NiCu2Zn (Fm-3m)

This crystal was modelled from NiAu2Zn (Fm-3m) by replacing Au by Cu.

Method
Our DFT code relaxed the cell in r2SCAN, with our DFT code's soft PAW datasets, plane waves to 500 eV, Gaussian smearing of 0.1 eV. A copy was also relaxed with the hybrid HSE06 (our DFT code).

Computing times, on virtual CPUs of a shared AMD EPYC server
Method | k-points | One run
r2SCAN (our DFT code) | 11×11×11 | 25 s on 1 CPU
mBEEF (VASP) | 11×11×11 | not given
LAK (VASP) | 11×11×11 | not given
HSE06 (our DFT code) | 9×9×9 | 36 s on 4 CPUs
HISS (our DFT code) | 9×9×9 | 36 s on 4 CPUs
PBEsol+DMFT (w2dynamics) | 18×18×18 | not given
One run is the wall time to compute the 4-atom cell from scratch, at fixed geometry with those k-points, plus any analysis of its bands, orbitals and charges, which differs between methods. DMFT's k-points and times are for primitive cells, which can have fewer atoms, and one run covers its bands and all the iterations of its loop.

The properties listed below are for a state with no moment on Ni. The plasma energy is the unscreened one, from the bands' slopes on the Fermi surface, which was sampled on a fine grid of its own, and not on the k-mesh. It is not the plasmon's energy, which is shifted by transitions between bands. Among metals that have been measured, Drude fits to optical data mostly come within 10% of such values for simple and noble metals. They are up to about 40% lower for transition metals and their compounds, and lower still for strongly correlated ones. The product ρλ of resistivity and mean free path follows from the Fermi surface alone, which was sampled on a fine grid of its own, and not on the k-mesh. It assumes one mean free path λ for all electrons, and gives neither ρ nor λ by itself. The smaller it is, the less resistivity a thin film's or wire's surfaces add. As a guide to real films it is rough: among metals that have been measured, fits to resistivity against thickness match it for some, and are larger for most, at times tenfold. HSE06 tends to make a metal's bands too wide and its moments too large, so a GGA is often nearer to measurement.

Structure
data_NiCu2Zn
_symmetry_space_group_name_H-M 'Fm-3m'
_symmetry_Int_Tables_number 225
_cell_length_a 5.7
_cell_length_b 5.7
_cell_length_c 5.7
_cell_angle_alpha 90
_cell_angle_beta 90
_cell_angle_gamma 90
loop_
_atom_site_label
_atom_site_fract_x
_atom_site_fract_y
_atom_site_fract_z
Ni1 0 0 0
Zn1 0 0 0.5
Cu1 0.25 0.25 0.25

Stability
At 0 K, PBEsol in our DFT code finds an imaginary vibration in a supercell of 256 atoms, which may only come from too few k-points, though local-orbital optB88-vdW in the program SIESTA finds no imaginary vibration at the zone centre.

Properties
Property | r2SCAN | HSE06
Formation energy (eV/atom) | −0.044 | −0.025
Volume per atom (Å³) | 11.57 | 11.95
Drude plasma energy (mean over directions), in eV | 7.63 | n/a
Resistivity times mean free path, ρλ (mean over directions), in 10⁻¹⁶ Ω m² | 6.69 | n/a

It has no band gap in r2SCAN. It has none in HSE06 or HISS either. Dynamical mean-field theory (PBEsol+DMFT in w2dynamics; U = 8.5 eV and J = 0.93 eV on Ni d) describes the paramagnet at 600 K. Such results depend on U and J. The paramagnet is a Fermi liquid. It has a mass enhancement of 1.3 and no large unscreened d moment.

Experiment
A sample of this composition has been made, with a cell that fits P4/mmm (quoted by van der Vegt et al., 1981).